Crystal record: Nb4Ru5Co (C2/m)

The starting structure is a calculated one from the Alexandria database (agm006128637).

Method
Structure relaxed by r2SCAN in our DFT code. Also run on that structure: the hybrid HSE06 (our DFT code). Relaxed separately: PBEsol (our DFT code) and the machine-learned potential PET-OMat-S.

Computing times, on virtual CPUs of a shared AMD EPYC server
Method | k-points | One run
r2SCAN (our DFT code) | 7×7×6 | 1.8 min on 1 CPU
r2SCAN (VASP) | 7×7×6 | not given
PBEsol (our DFT code) | 7×7×6 | 62 s on 1 CPU
r2SCAN (our DFT code, second run) | 7×7×6 | 1.7 min on 2 CPUs
HSE06 (our DFT code) | 7×7×6 | 82 s on 8 CPUs
PET-OMat-S | n/a | under 1 s on 1 CPU
One run is the wall time to compute the 10-atom cell from scratch, at fixed geometry with those k-points, plus any analysis of its bands, orbitals and charges, which differs between methods.

The properties listed below are for a state with no moment on Co. HSE06 tends to make a metal's bands too wide and its moments too large, so a GGA is often nearer to measurement. The density of states is a broadened average over interpolated bands, and can be 20% or more from the value at the Fermi level itself.

Structure
data_Nb4Ru5Co
_symmetry_space_group_name_H-M 'C2/m'
_symmetry_Int_Tables_number 12
_cell_length_a 14.229
_cell_length_b 4.202
_cell_length_c 5.362
_cell_angle_alpha 90
_cell_angle_beta 110.23
_cell_angle_gamma 90
loop_
_atom_site_label
_atom_site_fract_x
_atom_site_fract_y
_atom_site_fract_z
Co1 0 0 0
Nb1 0.1941 0 0.1284
Nb2 0.5822 0 0.3415
Ru1 0 0 0.5
Ru2 0.2044 0 0.623
Ru3 0.3863 0 0.14

Properties
Property | r2SCAN | HSE06 | PBEsol | PET-OMat-S
Formation energy (eV/atom) | −0.227 | n/a | −0.198 | −0.167
Volume per atom (Å³) | 15.04 | n/a | 14.77 | 15.38
Bulk modulus (GPa) | n/a | n/a | n/a | 234
Density of states within 0.4 eV of E_F (states/eV per atom) | 0.61 | 0.34 | 0.68 | n/a

It has no band gap in r2SCAN, and the states at the Fermi level are mainly Ru d and Nb d. It has none in HSE06 either.

Stability
At 0 K, PET-OMat-S finds no imaginary vibration in a supercell of 80 atoms.